Relaxed structures: ZrRu2Si2

In ZrRu2Si2, a fraction x of the Si atoms was replaced by Ge. Every composition used one cell of 5 atoms with 2 of these sites, and the atoms and the lattice relaxed.

ZrRu2Si2 (I4/mmm), relaxed in LAK (VASP):
{"group": "I4/mmm", "cell": {"a": 4.111, "c": 9.388}, "sites": [["Ru", "4d", 0, 0.5, 0.25], ["Si", "4e", 0, 0, 0.3739], ["Zr", "2a", 0, 0, 0]]}

ZrRu2Si2 (I4/mmm), relaxed in MS-PBEl (VASP):
{"group": "I4/mmm", "cell": {"a": 4.08, "c": 9.317}, "sites": [["Ru", "4d", 0, 0.5, 0.25], ["Si", "4e", 0, 0, 0.374], ["Zr", "2a", 0, 0, 0]]}

ZrRu2Si2 (I4/mmm), relaxed in HISS (our DFT code):
{"group": "I4/mmm", "cell": {"a": 4.064, "c": 9.183}, "sites": [["Ru", "4d", 0, 0.5, 0.25], ["Si", "4e", 0, 0, 0.3714], ["Zr", "2a", 0, 0, 0]]}

ZrRu2SiGe (I4mm), relaxed in PBEsol (our DFT code):
{"group": "I4mm", "cell": {"a": 4.084, "c": 9.478}, "sites": [["Ge", "2a", 0, 0, 0.6208], ["Ru", "4b", 0, 0.5, 0.2554], ["Si", "2a", 0, 0, 0.3704], ["Zr", "2a", 0, 0, 0.9981]]}

ZrRu2SiGe (I4mm), relaxed in LAK (VASP):
{"group": "I4mm", "cell": {"a": 4.154, "c": 9.571}, "sites": [["Ge", "2a", 0, 0, 0.6215], ["Ru", "4b", 0, 0.5, 0.2559], ["Si", "2a", 0, 0, 0.3692], ["Zr", "2a", 0, 0, 0.9974]]}

ZrRu2SiGe (I4mm), relaxed in MS-PBEl (VASP):
{"group": "I4mm", "cell": {"a": 4.117, "c": 9.448}, "sites": [["Ge", "2a", 0, 0, 0.6231], ["Ru", "4b", 0, 0.5, 0.2549], ["Si", "2a", 0, 0, 0.37], ["Zr", "2a", 0, 0, 0.9971]]}

ZrRu2SiGe (I4mm), relaxed in HSE06 (our DFT code):
{"group": "I4mm", "cell": {"a": 4.107, "c": 9.395}, "sites": [["Ge", "2a", 0, 0, 0.6228], ["Ru", "4b", 0, 0.5, 0.2556], ["Si", "2a", 0, 0, 0.3682], ["Zr", "2a", 0, 0, 0.9979]]}

ZrRu2SiGe (I4mm), relaxed in HISS (our DFT code):
{"group": "I4mm", "cell": {"a": 4.101, "c": 9.316}, "sites": [["Ge", "2a", 0, 0, 0.6233], ["Ru", "4b", 0, 0.5, 0.2555], ["Si", "2a", 0, 0, 0.3676], ["Zr", "2a", 0, 0, 0.9982]]}

ZrRu2Ge2 (I4/mmm), relaxed in MS-PBEl (VASP):
{"group": "I4/mmm", "cell": {"a": 4.154, "c": 9.577}, "sites": [["Ge", "4e", 0, 0, 0.3734], ["Ru", "4d", 0, 0.5, 0.25], ["Zr", "2a", 0, 0, 0]]}

ZrRu2Ge2 (I4/mmm), relaxed in HISS (our DFT code):
{"group": "I4/mmm", "cell": {"a": 4.151, "c": 9.419}, "sites": [["Ge", "4e", 0, 0, 0.3724], ["Ru", "4d", 0, 0.5, 0.25], ["Zr", "2a", 0, 0, 0]]}
